Relaxed structures from a DFT study of W on Al's site in AlN (P63mc)

They can include metastable forms, forms that only their symmetry keeps from distorting, and reference structures, such as a clean host or a free molecule. Many lattices were held, and may come from another functional.

A supercell with the defect (35 Al, 36 N and 1 W atoms, charge +3), relaxed in r2SCAN:
72
Lattice="9.3154 0 0 4.6577 8.0673 0 0 0 9.952" pbc="T T T"
Al 3.181 1.828 0.03
Al 6.135 1.828 0.03
Al 4.658 4.482 0.007
Al 7.694 4.529 0.03
Al 10.937 4.53 0.03
Al 6.217 7.088 0.03
Al 12.414 7.088 0.03
Al 9.316 7.171 0.019
N 9.313 1.791 1.836
N 3.1 1.791 1.902
N 6.211 1.791 1.902
N 4.655 4.48 1.897
N 7.761 4.477 1.902
N 10.865 4.477 1.902
N 6.206 7.171 1.902
N 9.313 7.169 1.906
N 12.42 7.171 1.902
Al 1.63 0.851 2.544
Al 4.657 0.887 2.511
Al 7.685 0.851 2.544
Al 3.115 3.591 2.513
Al 6.2 3.591 2.513
Al 9.315 3.675 2.544
Al 4.657 6.263 2.513
Al 7.771 6.279 2.511
Al 10.86 6.279 2.511
N 1.549 0.902 4.408
N 4.66 0.899 4.395
N 7.771 0.902 4.408
N 3.109 3.589 4.397
N 6.211 3.588 4.397
N 9.318 3.581 4.408
N 4.66 6.275 4.397
N 7.765 6.277 4.395
N 10.871 6.277 4.395
Al 3.121 1.804 4.982
Al 6.195 1.804 4.982
Al 9.316 1.793 4.985
Al 4.658 4.482 4.987
Al 7.746 4.49 4.982
Al 10.885 4.49 4.982
Al 6.209 7.152 4.982
Al 9.316 7.171 4.985
Al 12.423 7.152 4.982
N 3.108 1.794 6.886
N 6.203 1.794 6.886
N 9.313 1.791 6.921
N 4.655 4.48 6.886
N 7.755 4.482 6.886
N 10.871 4.482 6.886
N 6.207 7.163 6.886
N 9.313 7.169 6.882
N 12.418 7.163 6.886
Al 1.577 0.882 7.353
Al 7.737 0.882 7.353
Al 9.315 3.614 7.353
Al 4.658 0.888 7.454
Al 3.113 3.59 7.458
Al 6.203 3.59 7.458
Al 4.657 6.266 7.458
Al 7.77 6.279 7.454
Al 10.86 6.279 7.454
N 1.556 0.898 9.365
N 4.66 0.89 9.362
N 7.764 0.898 9.365
N 3.104 3.585 9.366
N 6.216 3.585 9.366
N 9.318 3.588 9.365
N 4.66 6.281 9.366
N 7.772 6.281 9.362
N 10.863 6.281 9.362
W 9.315 1.793 9.912

A supercell with the defect (95 Al, 96 N and 1 W atoms, charge +3), relaxed in r2SCAN:
192
Lattice="12.4205 0 0 6.2102 10.7565 0 0 0 14.928" pbc="T T T"
Al 3.199 1.831 0.026
Al 6.21 1.794 0.004
Al 9.221 1.831 0.026
Al 4.675 4.492 0.005
Al 7.745 4.492 0.005
Al 10.789 4.545 0.026
Al 14.053 4.544 0.026
Al 6.21 7.151 0.005
Al 9.315 7.171 0.003
Al 12.42 7.183 0.009
Al 15.526 7.17 0.004
Al 7.778 9.76 0.026
Al 17.063 9.759 0.026
Al 10.878 9.854 0.009
Al 13.962 9.854 0.009
N 12.419 1.792 1.824
N 3.102 1.793 1.898
N 6.21 1.793 1.898
N 9.317 1.794 1.898
N 4.654 4.48 1.899
N 7.765 4.48 1.899
N 10.868 4.479 1.898
N 13.972 4.479 1.898
N 6.21 7.174 1.899
N 9.314 7.17 1.898
N 12.42 7.168 1.903
N 15.526 7.17 1.898
N 7.76 9.861 1.898
N 10.865 9.861 1.903
N 13.975 9.861 1.903
N 17.08 9.861 1.898
Al 1.634 0.849 2.543
Al 10.786 0.849 2.544
Al 4.675 0.889 2.51
Al 7.745 0.89 2.51
Al 3.118 3.593 2.519
Al 6.21 3.587 2.502
Al 9.303 3.593 2.519
Al 12.42 3.68 2.543
Al 4.659 6.274 2.502
Al 7.761 6.274 2.502
Al 10.865 6.293 2.51
Al 13.976 6.293 2.51
Al 6.21 8.949 2.518
Al 9.33 8.952 2.51
Al 12.421 8.964 2.503
Al 15.511 8.952 2.51
N 1.544 0.902 4.396
N 4.654 0.899 4.396
N 7.767 0.899 4.396
N 10.877 0.902 4.397
N 3.103 3.584 4.4
N 6.211 3.586 4.392
N 9.318 3.584 4.4
N 12.421 3.576 4.396
N 4.658 6.275 4.392
N 7.764 6.275 4.392
N 10.869 6.271 4.396
N 13.973 6.271 4.396
N 6.211 8.967 4.4
N 9.312 8.967 4.396
N 12.421 8.964 4.394
N 15.53 8.967 4.396
Al 3.113 1.797 5.007
Al 6.21 1.796 4.993
Al 9.307 1.798 5.007
Al 12.42 1.793 5.023
Al 4.662 4.485 4.993
Al 7.758 4.485 4.993
Al 10.86 4.486 5.007
Al 13.981 4.486 5.007
Al 6.21 7.165 4.993
Al 9.313 7.169 4.993
Al 12.42 7.173 4.993
Al 15.528 7.169 4.993
Al 7.762 9.851 5.007
Al 10.87 9.859 4.993
Al 13.971 9.859 4.993
Al 17.079 9.851 5.007
N 3.101 1.791 6.896
N 6.21 1.793 6.885
N 9.318 1.791 6.897
N 12.42 1.792 6.911
N 4.657 4.481 6.885
N 7.763 4.481 6.885
N 10.871 4.479 6.897
N 13.969 4.479 6.897
N 6.21 7.171 6.885
N 9.315 7.17 6.885
N 12.42 7.17 6.885
N 15.525 7.17 6.885
N 7.762 9.863 6.897
N 10.867 9.86 6.885
N 13.973 9.86 6.885
N 17.078 9.863 6.897
Al 1.557 0.894 7.491
Al 4.662 0.893 7.474
Al 7.758 0.894 7.474
Al 10.863 0.894 7.491
Al 3.11 3.588 7.476
Al 6.21 3.586 7.474
Al 9.311 3.588 7.477
Al 12.42 3.591 7.491
Al 4.658 6.274 7.474
Al 7.763 6.274 7.474
Al 10.868 6.28 7.474
Al 13.973 6.28 7.474
Al 6.21 8.958 7.477
Al 9.32 8.961 7.474
Al 12.421 8.964 7.472
Al 15.521 8.961 7.474
N 1.555 0.896 9.404
N 4.661 0.895 9.373
N 7.761 0.895 9.373
N 10.866 0.896 9.404
N 3.109 3.588 9.377
N 6.211 3.586 9.373
N 9.313 3.588 9.377
N 12.421 3.588 9.404
N 4.658 6.275 9.373
N 7.764 6.275 9.373
N 10.868 6.278 9.374
N 13.974 6.278 9.373
N 6.211 8.961 9.377
N 9.318 8.963 9.374
N 12.421 8.964 9.371
N 15.524 8.963 9.374
Al 3.123 1.799 9.943
Al 9.297 1.799 9.943
Al 12.42 1.793 9.934
Al 10.854 4.494 9.943
Al 13.987 4.494 9.943
Al 7.767 9.842 9.943
Al 17.075 9.841 9.943
Al 6.21 1.795 9.952
Al 4.664 4.486 9.953
Al 7.756 4.486 9.953
Al 6.21 7.163 9.953
Al 9.314 7.17 9.952
Al 12.42 7.175 9.952
Al 15.527 7.17 9.952
Al 10.872 9.858 9.952
Al 13.969 9.858 9.952
N 3.114 1.797 11.861
N 6.21 1.794 11.856
N 9.306 1.797 11.861
N 12.42 1.792 11.901
N 4.66 4.483 11.858
N 7.76 4.483 11.858
N 10.859 4.487 11.862
N 13.982 4.487 11.861
N 6.21 7.168 11.858
N 9.313 7.17 11.857
N 12.42 7.171 11.856
N 15.527 7.17 11.856
N 7.763 9.85 11.862
N 17.077 9.849 11.861
N 10.868 9.86 11.856
N 13.972 9.86 11.856
Al 1.582 0.88 12.315
Al 10.838 0.879 12.315
Al 12.421 3.619 12.315
Al 4.671 0.89 12.429
Al 7.749 0.89 12.429
Al 3.12 3.594 12.428
Al 6.21 3.586 12.435
Al 9.301 3.594 12.428
Al 4.658 6.274 12.435
Al 7.762 6.274 12.436
Al 10.867 6.29 12.429
Al 13.974 6.29 12.429
Al 6.21 8.948 12.428
Al 9.328 8.955 12.429
Al 12.421 8.964 12.436
Al 15.513 8.955 12.429
N 1.557 0.897 14.337
N 4.661 0.889 14.336
N 7.759 0.889 14.336
N 10.863 0.894 14.337
N 3.105 3.586 14.339
N 6.211 3.582 14.34
N 9.317 3.585 14.339
N 12.423 3.589 14.337
N 4.655 6.277 14.341
N 7.767 6.277 14.34
N 10.873 6.281 14.336
N 13.968 6.282 14.336
N 6.211 8.966 14.34
N 9.324 8.965 14.336
N 12.421 8.964 14.34
N 15.517 8.965 14.336
W 12.42 1.792 14.874

A supercell with the defect (35 Al, 36 N and 1 W atoms, charge +3), relaxed in HSE06 with r2SCAN's correction to the forces for the k-mesh:
72
Lattice="9.3133 0 0 4.6567 8.0656 0 0 0 9.9491" pbc="T T T"
Al 3.181 1.829 0.031
Al 6.133 1.829 0.031
Al 4.657 4.481 0.007
Al 7.692 4.529 0.03
Al 10.935 4.529 0.03
Al 6.216 7.085 0.031
Al 12.412 7.085 0.031
Al 9.314 7.17 0.019
N 9.311 1.79 1.83
N 3.1 1.791 1.901
N 6.209 1.791 1.901
N 4.654 4.479 1.896
N 7.759 4.476 1.901
N 10.863 4.476 1.901
N 6.205 7.169 1.901
N 9.311 7.167 1.906
N 12.417 7.168 1.901
Al 1.632 0.85 2.542
Al 7.681 0.85 2.542
Al 4.656 0.887 2.511
Al 3.114 3.59 2.513
Al 6.198 3.59 2.513
Al 9.313 3.677 2.542
Al 4.656 6.261 2.513
Al 7.769 6.278 2.511
Al 10.857 6.278 2.511
N 1.549 0.901 4.406
N 4.659 0.899 4.394
N 7.769 0.901 4.406
N 3.108 3.588 4.396
N 6.21 3.588 4.396
N 9.316 3.581 4.406
N 4.659 6.274 4.396
N 7.763 6.275 4.394
N 10.868 6.275 4.394
Al 3.12 1.804 4.98
Al 6.194 1.804 4.98
Al 9.314 1.793 4.979
Al 4.657 4.481 4.986
Al 7.744 4.489 4.98
Al 10.883 4.489 4.98
Al 6.207 7.151 4.98
Al 9.314 7.17 4.984
Al 12.42 7.151 4.98
N 3.106 1.793 6.884
N 6.202 1.793 6.884
N 9.311 1.79 6.915
N 4.654 4.479 6.884
N 7.754 4.481 6.884
N 10.868 4.481 6.884
N 6.206 7.162 6.884
N 9.311 7.167 6.881
N 12.416 7.162 6.884
Al 1.576 0.882 7.348
Al 7.737 0.882 7.348
Al 9.313 3.612 7.348
Al 4.656 0.888 7.452
Al 3.112 3.589 7.455
Al 6.201 3.589 7.455
Al 4.656 6.264 7.455
Al 7.768 6.277 7.452
Al 10.858 6.277 7.452
N 1.549 0.902 9.366
N 4.659 0.891 9.36
N 7.77 0.902 9.366
N 3.103 3.585 9.364
N 6.215 3.585 9.364
N 9.316 3.58 9.366
N 4.659 6.28 9.364
N 7.77 6.279 9.36
N 10.861 6.279 9.36
W 9.313 1.792 9.912

A supercell with the defect (35 Al, 36 N and 1 W atoms, charge +3), relaxed in PBEsol with r2SCAN's correction to the forces for the k-mesh:
72
Lattice="9.3391 0 0 4.6695 8.0879 0 0 0 9.9644" pbc="T T T"
Al 3.188 1.833 0.029
Al 6.151 1.833 0.029
Al 4.67 4.494 0.005
Al 7.715 4.541 0.029
Al 10.964 4.541 0.029
Al 6.233 7.107 0.029
Al 12.446 7.107 0.029
Al 9.339 7.19 0.018
N 9.336 1.795 1.834
N 3.107 1.796 1.905
N 6.226 1.796 1.905
N 4.667 4.491 1.9
N 7.78 4.488 1.905
N 10.892 4.488 1.905
N 6.221 7.189 1.905
N 9.336 7.187 1.91
N 12.452 7.188 1.905
Al 1.632 0.854 2.545
Al 4.669 0.889 2.513
Al 7.706 0.854 2.545
Al 3.123 3.6 2.515
Al 6.216 3.6 2.515
Al 9.338 3.682 2.545
Al 4.669 6.279 2.515
Al 7.79 6.295 2.513
Al 10.887 6.295 2.513
N 1.553 0.905 4.416
N 4.672 0.901 4.402
N 7.792 0.905 4.416
N 3.117 3.598 4.404
N 6.227 3.598 4.404
N 9.342 3.589 4.416
N 4.672 6.291 4.403
N 7.785 6.293 4.402
N 10.899 6.293 4.402
Al 3.129 1.809 4.987
Al 6.211 1.809 4.987
Al 9.339 1.798 4.994
Al 4.67 4.494 4.992
Al 7.766 4.501 4.987
Al 10.913 4.501 4.987
Al 6.224 7.171 4.987
Al 9.339 7.19 4.99
Al 12.454 7.171 4.987
N 3.116 1.798 6.896
N 6.218 1.799 6.896
N 9.336 1.795 6.936
N 4.667 4.491 6.895
N 7.774 4.494 6.896
N 10.899 4.494 6.896
N 6.223 7.18 6.896
N 9.336 7.187 6.891
N 12.45 7.18 6.896
Al 1.582 0.883 7.364
Al 7.756 0.883 7.364
Al 9.339 3.624 7.364
Al 4.669 0.89 7.462
Al 3.121 3.599 7.466
Al 6.218 3.599 7.466
Al 4.669 6.281 7.466
Al 7.79 6.295 7.462
Al 10.888 6.295 7.462
N 1.561 0.9 9.378
N 4.672 0.892 9.373
N 7.782 0.9 9.378
N 3.112 3.595 9.377
N 6.232 3.595 9.377
N 9.342 3.599 9.378
N 4.673 6.297 9.377
N 7.794 6.298 9.373
N 10.89 6.298 9.373
W 9.339 1.797 9.918
